Relaxed structures: SnGe

Biaxial strain was applied to SnGe in the (11-20) plane. Positive strain is tensile. The atoms and the rest of the lattice relaxed, so that the only stress is the imposed one.

SnGe (P3m1), relaxed in r2SCAN (our DFT code):
{"group": "P3m1", "cell": {"a": 4.32, "c": 14.252}, "sites": [["Ge", "1a", 0, 0, 0.2849], ["Ge", "1a", 0, 0, 0.7846], ["Ge", "1a", 0, 0, 0.9585], ["Ge", "1b", "1/3", "2/3", 0.5347], ["Sn", "1a", 0, 0, 0.4719], ["Sn", "1b", "1/3", "2/3", 0.0219], ["Sn", "1b", "1/3", "2/3", 0.222], ["Sn", "1b", "1/3", "2/3", 0.7214]]}

SnGe (P3m1), relaxed in AM05 (VASP):
{"group": "P3m1", "cell": {"a": 4.332, "c": 14.237}, "sites": [["Ge", "1a", 0, 0, 0.2847], ["Ge", "1a", 0, 0, 0.7843], ["Ge", "1a", 0, 0, 0.959], ["Ge", "1b", "1/3", "2/3", 0.5346], ["Sn", "1a", 0, 0, 0.472], ["Sn", "1b", "1/3", "2/3", 0.0219], ["Sn", "1b", "1/3", "2/3", 0.2219], ["Sn", "1b", "1/3", "2/3", 0.7217]]}

SnGe (P3m1), relaxed in revTPSS (VASP):
{"group": "P3m1", "cell": {"a": 4.331, "c": 14.238}, "sites": [["Ge", "1a", 0, 0, 0.2848], ["Ge", "1a", 0, 0, 0.7842], ["Ge", "1a", 0, 0, 0.9589], ["Ge", "1b", "1/3", "2/3", 0.5346], ["Sn", "1a", 0, 0, 0.4721], ["Sn", "1b", "1/3", "2/3", 0.0219], ["Sn", "1b", "1/3", "2/3", 0.2219], ["Sn", "1b", "1/3", "2/3", 0.7217]]}

SnGe (P3m1), relaxed in HISS (our DFT code):
{"group": "P3m1", "cell": {"a": 4.261, "c": 14.13}, "sites": [["Ge", "1a", 0, 0, 0.2848], ["Ge", "1a", 0, 0, 0.7844], ["Ge", "1a", 0, 0, 0.9593], ["Ge", "1b", "1/3", "2/3", 0.5343], ["Sn", "1a", 0, 0, 0.4717], ["Sn", "1b", "1/3", "2/3", 0.0224], ["Sn", "1b", "1/3", "2/3", 0.2219], ["Sn", "1b", "1/3", "2/3", 0.7213]]}

SnGe (P3m1), -0.75% biaxial strain in the (11-20) plane, relaxed in r2SCAN (our DFT code):
{"group": "Cm", "cell": {"a": 7.427, "b": 4.339, "c": 14.145, "beta": 90.0}, "sites": [["Ge", "2a", 0.0013, 0, 0.5345], ["Ge", "2a", 0.1657, 0.5, 0.9588], ["Ge", "2a", 0.1658, 0.5, 0.2847], ["Ge", "2a", 0.1658, 0.5, 0.7844], ["Sn", "2a", 0.0004, 0, 0.2221], ["Sn", "2a", 0.0004, 0, 0.0218], ["Sn", "2a", 0.0006, 0, 0.7216], ["Sn", "2a", 0.1666, 0.5, 0.4721]]}

SnGe (P3m1), -0.75% biaxial strain in the (11-20) plane, relaxed in PBEsol (our DFT code):
{"group": "Cm", "cell": {"a": 7.418, "b": 4.34, "c": 14.076, "beta": 90.0}, "sites": [["Ge", "2a", 0.002, 0, 0.534], ["Ge", "2a", 0.1653, 0.5, 0.9593], ["Ge", "2a", 0.1653, 0.5, 0.7841], ["Ge", "2a", 0.1656, 0.5, 0.2842], ["Sn", "2a", 0.0004, 0, 0.2225], ["Sn", "2a", 0.0004, 0, 0.0218], ["Sn", "2a", 0.0006, 0, 0.7218], ["Sn", "2a", 0.167, 0.5, 0.4722]]}

SnGe (P3m1), -0.75% biaxial strain in the (11-20) plane, relaxed in revTPSS (VASP):
{"group": "Cm", "cell": {"a": 7.446, "b": 4.353, "c": 14.131, "beta": 90.0}, "sites": [["Ge", "2a", 0.002, 0, 0.5343], ["Ge", "2a", 0.1653, 0.5, 0.784], ["Ge", "2a", 0.1654, 0.5, 0.9592], ["Ge", "2a", 0.1656, 0.5, 0.2845], ["Sn", "2a", 0.0003, 0, 0.2221], ["Sn", "2a", 0.0005, 0, 0.7218], ["Sn", "2a", 0.0005, 0, 0.0218], ["Sn", "2a", 0.1671, 0.5, 0.4722]]}

SnGe (P3m1), -0.75% biaxial strain in the (11-20) plane, relaxed in HISS (our DFT code):
{"group": "Cm", "cell": {"a": 7.326, "b": 4.275, "c": 14.026, "beta": 90.0}, "sites": [["Ge", "2a", 0.001, 0, 0.5341], ["Ge", "2a", 0.1658, 0.5, 0.2846], ["Ge", "2a", 0.1659, 0.5, 0.7843], ["Ge", "2a", 0.1662, 0.5, 0.9595], ["Sn", "2a", 0.0002, 0, 0.7214], ["Sn", "2a", 0.0002, 0, 0.222], ["Sn", "2a", 0.0006, 0, 0.0224], ["Sn", "2a", 0.1667, 0.5, 0.4718]]}

SnGe (P3m1), +0.75% biaxial strain in the (11-20) plane, relaxed in r2SCAN (our DFT code):
{"group": "Cm", "cell": {"a": 7.54, "b": 4.305, "c": 14.359, "beta": 90.0}, "sites": [["Ge", "2a", 0.001, 0, 0.465], ["Ge", "2a", 0.3326, 0, 0.7149], ["Ge", "2a", 0.3326, 0, 0.2152], ["Ge", "2a", 0.3327, 0, 0.0418], ["Sn", "2a", 0.0004, 0, 0.7782], ["Sn", "2a", 0.0004, 0, 0.2787], ["Sn", "2a", 0.0005, 0, 0.978], ["Sn", "2a", 0.3332, 0, 0.5282]]}

SnGe (P3m1), +0.75% biaxial strain in the (11-20) plane, relaxed in PBEsol (our DFT code):
{"group": "Cm", "cell": {"a": 7.53, "b": 4.294, "c": 14.289, "beta": 90.0}, "sites": [["Ge", "2a", 0.0017, 0, 0.4651], ["Ge", "2a", 0.332, 0, 0.0415], ["Ge", "2a", 0.3322, 0, 0.2154], ["Ge", "2a", 0.3325, 0, 0.7151], ["Sn", "2a", 0.0003, 0, 0.9781], ["Sn", "2a", 0.0004, 0, 0.7783], ["Sn", "2a", 0.0006, 0, 0.2785], ["Sn", "2a", 0.3336, 0, 0.5281]]}

SnGe (P3m1), +0.75% biaxial strain in the (11-20) plane, relaxed in revTPSS (VASP):
{"group": "Cm", "cell": {"a": 7.559, "b": 4.311, "c": 14.345, "beta": 90.0}, "sites": [["Ge", "2a", 0.0016, 0, 0.4651], ["Ge", "2a", 0.3321, 0, 0.0414], ["Ge", "2a", 0.3322, 0, 0.2156], ["Ge", "2a", 0.3325, 0, 0.715], ["Sn", "2a", 0.0004, 0, 0.7783], ["Sn", "2a", 0.0004, 0, 0.9781], ["Sn", "2a", 0.0006, 0, 0.2785], ["Sn", "2a", 0.3335, 0, 0.5281]]}

SnGe (P3m1), +0.75% biaxial strain in the (11-20) plane, relaxed in HISS (our DFT code):
{"group": "Cm", "cell": {"a": 7.437, "b": 4.252, "c": 14.238, "beta": 90.0}, "sites": [["Ge", "2a", 0.0004, 0, 0.4656], ["Ge", "2a", 0.3324, 0, 0.0409], ["Ge", "2a", 0.3331, 0, 0.715], ["Ge", "2a", 0.3332, 0, 0.2155], ["Sn", "2a", 0.0007, 0, 0.7782], ["Sn", "2a", 0.0007, 0, 0.2788], ["Sn", "2a", 0.3328, 0, 0.5284], ["Sn", "2a", 0.4999, 0.5, 0.9775]]}

SnGe (P3m1), +1.5% biaxial strain in the (11-20) plane, relaxed in r2SCAN (our DFT code):
{"group": "Cm", "cell": {"a": 7.596, "b": 4.29, "c": 14.466, "beta": 90.0}, "sites": [["Ge", "2a", 0.0021, 0, 0.4648], ["Ge", "2a", 0.3318, 0, 0.042], ["Ge", "2a", 0.3318, 0, 0.215], ["Ge", "2a", 0.3319, 0, 0.7147], ["Sn", "2a", 0.0008, 0, 0.7783], ["Sn", "2a", 0.0009, 0, 0.978], ["Sn", "2a", 0.001, 0, 0.2788], ["Sn", "2a", 0.3331, 0, 0.5283]]}

SnGe (P3m1), +1.5% biaxial strain in the (11-20) plane, relaxed in PBEsol (our DFT code):
{"group": "Cm", "cell": {"a": 7.586, "b": 4.279, "c": 14.395, "beta": 90.0}, "sites": [["Ge", "2a", 0.0027, 0, 0.4649], ["Ge", "2a", 0.3314, 0, 0.0417], ["Ge", "2a", 0.3315, 0, 0.2152], ["Ge", "2a", 0.3318, 0, 0.7149], ["Sn", "2a", 0.0008, 0, 0.9781], ["Sn", "2a", 0.0008, 0, 0.7784], ["Sn", "2a", 0.001, 0, 0.2786], ["Sn", "2a", 0.3334, 0, 0.5282]]}

SnGe (P3m1), +1.5% biaxial strain in the (11-20) plane, relaxed in AM05 (VASP):
{"group": "Cm", "cell": {"a": 7.616, "b": 4.298, "c": 14.45, "beta": 90.0}, "sites": [["Ge", "2a", 0.0024, 0, 0.465], ["Ge", "2a", 0.3316, 0, 0.0416], ["Ge", "2a", 0.3316, 0, 0.2154], ["Ge", "2a", 0.3319, 0, 0.7149], ["Sn", "2a", 0.0008, 0, 0.7784], ["Sn", "2a", 0.0008, 0, 0.978], ["Sn", "2a", 0.001, 0, 0.2786], ["Sn", "2a", 0.3333, 0, 0.5282]]}

SnGe (P3m1), +1.5% biaxial strain in the (11-20) plane, relaxed in revTPSS (VASP):
{"group": "Cm", "cell": {"a": 7.615, "b": 4.296, "c": 14.452, "beta": 90.0}, "sites": [["Ge", "2a", 0.0027, 0, 0.4649], ["Ge", "2a", 0.3314, 0, 0.2154], ["Ge", "2a", 0.3315, 0, 0.0417], ["Ge", "2a", 0.3317, 0, 0.7148], ["Sn", "2a", 0.0008, 0, 0.7784], ["Sn", "2a", 0.0008, 0, 0.978], ["Sn", "2a", 0.001, 0, 0.2786], ["Sn", "2a", 0.3335, 0, 0.5282]]}

SnGe (P3m1), +1.5% biaxial strain in the (11-20) plane, relaxed in HISS (our DFT code):
{"group": "Cm", "cell": {"a": 7.492, "b": 4.246, "c": 14.344, "beta": 90.0}, "sites": [["Ge", "2a", 0.0022, 0, 0.4653], ["Ge", "2a", 0.3314, 0, 0.2154], ["Ge", "2a", 0.3314, 0, 0.7149], ["Ge", "2a", 0.3336, 0, 0.0413], ["Sn", "2a", 0.0017, 0, 0.9777], ["Sn", "2a", 0.3339, 0, 0.5284], ["Sn", "2a", 0.4994, 0.5, 0.2788], ["Sn", "2a", 0.4997, 0.5, 0.7784]]}

SnGe (P3m1), +1.5% biaxial strain in the (11-20) plane, other dimensions held, relaxed in r2SCAN (our DFT code):
{"group": "Cm", "cell": {"a": 7.596, "b": 4.321, "c": 14.466, "beta": 90.0}, "sites": [["Ge", "2a", 0.0014, 0, 0.4649], ["Ge", "2a", 0.3323, 0, 0.0419], ["Ge", "2a", 0.3323, 0, 0.2152], ["Ge", "2a", 0.3324, 0, 0.7148], ["Sn", "2a", 0.0005, 0, 0.7782], ["Sn", "2a", 0.0006, 0, 0.9782], ["Sn", "2a", 0.0006, 0, 0.2786], ["Sn", "2a", 0.3332, 0, 0.5282]]}

SnGe (P3m1), +1.5% biaxial strain in the (11-20) plane, other dimensions held, relaxed in PBEsol (our DFT code):
{"group": "Cm", "cell": {"a": 7.586, "b": 4.315, "c": 14.395, "beta": 90.0}, "sites": [["Ge", "2a", 0.0019, 0, 0.4651], ["Ge", "2a", 0.3319, 0, 0.0416], ["Ge", "2a", 0.332, 0, 0.2154], ["Ge", "2a", 0.3324, 0, 0.715], ["Sn", "2a", 0.0004, 0, 0.9782], ["Sn", "2a", 0.0005, 0, 0.7782], ["Sn", "2a", 0.0007, 0, 0.2785], ["Sn", "2a", 0.3336, 0, 0.5281]]}

SnGe (P3m1), +1.5% biaxial strain in the (11-20) plane, other dimensions held, relaxed in revTPSS (VASP):
{"group": "Cm", "cell": {"a": 7.615, "b": 4.331, "c": 14.452, "beta": 90.0}, "sites": [["Ge", "2a", 0.0018, 0, 0.465], ["Ge", "2a", 0.332, 0, 0.0415], ["Ge", "2a", 0.332, 0, 0.2156], ["Ge", "2a", 0.3323, 0, 0.7149], ["Sn", "2a", 0.0005, 0, 0.9782], ["Sn", "2a", 0.0005, 0, 0.7782], ["Sn", "2a", 0.0007, 0, 0.2785], ["Sn", "2a", 0.3335, 0, 0.5281]]}

SnGe (P3m1), +1.5% biaxial strain in the (11-20) plane, other dimensions held, relaxed in HISS (our DFT code):
{"group": "Cm", "cell": {"a": 7.492, "b": 4.262, "c": 14.344, "beta": 90.0}, "sites": [["Ge", "2a", 0.0007, 0, 0.4654], ["Ge", "2a", 0.3321, 0, 0.0411], ["Ge", "2a", 0.3328, 0, 0.715], ["Ge", "2a", 0.3331, 0, 0.2155], ["Sn", "2a", 0, 0, 0.9776], ["Sn", "2a", 0.0008, 0, 0.7783], ["Sn", "2a", 0.001, 0, 0.2787], ["Sn", "2a", 0.3327, 0, 0.5284]]}
